Relaxed structures: Cd3Sn5O8

In Cd3Sn5O8, every Sn atom was replaced by Cu or Pb. Each began in the structure of Cd3Sn5O8, and the atoms and the lattice relaxed within its symmetry.

Cd3Cu5O8 (Imm2), held on the lattice of Cd3Sn5O8, spin-polarized, relaxed in PBE+D3(BJ) (VASP):
{"group": "Imm2", "cell": {"a": 5.508, "b": 5.647, "c": 17.688}, "sites": [["Cd", "2a", 0, 0, 0.836], ["Cd", "2b", 0, 0.5, 0.2295], ["Cd", "2b", 0, 0.5, 0.9219], ["Cu", "2a", 0, 0, 0.2882], ["Cu", "2a", 0, 0, 0.4865], ["Cu", "2a", 0, 0, 0.9894], ["Cu", "2b", 0, 0.5, 0.4687], ["Cu", "2b", 0, 0.5, 0.7643], ["O", "8e", 0.2394, 0.2604, 0.4773], ["O", "8e", 0.2483, 0.2686, 0.7765]]}
